Relaxed structures: TaRuS4

Hydrostatic pressure was applied to TaRuS4. The atoms and the lattice relaxed at each pressure.

TaRuS4 (P21/c), unstable to distortion according to a learned potential, relaxed in r2SCAN (VASP):
{"group": "P2_1/c", "cell": {"a": 5.933, "b": 5.819, "c": 5.865, "beta": 90.64}, "sites": [["Ru", "2d", 0.5, 0, 0.5], ["S", "4e", 0.1482, 0.6338, 0.8657], ["S", "4e", 0.3752, 0.1315, 0.8658], ["Ta", "2a", 0, 0, 0]]}

TaRuS4 (P21/c), at 5 GPa, relaxed in r2SCAN (VASP):
{"group": "P2_1/c", "cell": {"a": 5.883, "b": 5.744, "c": 5.796, "beta": 90.64}, "sites": [["Ru", "2d", 0.5, 0, 0.5], ["S", "4e", 0.1475, 0.6315, 0.8677], ["S", "4e", 0.3782, 0.1284, 0.8686], ["Ta", "2a", 0, 0, 0]]}

TaRuS4 (P21/c), at 10 GPa, relaxed in r2SCAN (VASP):
{"group": "P2_1/c", "cell": {"a": 5.839, "b": 5.681, "c": 5.736, "beta": 90.6}, "sites": [["Ru", "2d", 0.5, 0, 0.5], ["S", "4e", 0.1468, 0.6293, 0.8694], ["S", "4e", 0.3805, 0.1259, 0.871], ["Ta", "2a", 0, 0, 0]]}

TaRuS4 (P21/c), at 10 GPa, relaxed in PBE (Quantum ESPRESSO):
{"group": "P2_1/c", "cell": {"a": 5.856, "b": 5.68, "c": 5.737, "beta": 90.53}, "sites": [["Ru", "2d", 0.5, 0, 0.5], ["S", "4e", 0.1472, 0.6279, 0.871], ["S", "4e", 0.3811, 0.1256, 0.8711], ["Ta", "2a", 0, 0, 0]]}

TaRuS4 (P21/c), at 15 GPa, relaxed in r2SCAN (VASP):
{"group": "P2_1/c", "cell": {"a": 5.799, "b": 5.626, "c": 5.683, "beta": 90.52}, "sites": [["Ru", "2d", 0.5, 0, 0.5], ["S", "4e", 0.1462, 0.6274, 0.871], ["S", "4e", 0.3823, 0.1239, 0.8729], ["Ta", "2a", 0, 0, 0]]}

TaRuS4 (P21/c), at 15 GPa, relaxed in PBE (Quantum ESPRESSO):
{"group": "P2_1/c", "cell": {"a": 5.815, "b": 5.623, "c": 5.682, "beta": 90.41}, "sites": [["Ru", "2d", 0.5, 0, 0.5], ["S", "4e", 0.1466, 0.6258, 0.8726], ["S", "4e", 0.3828, 0.1237, 0.873], ["Ta", "2a", 0, 0, 0]]}
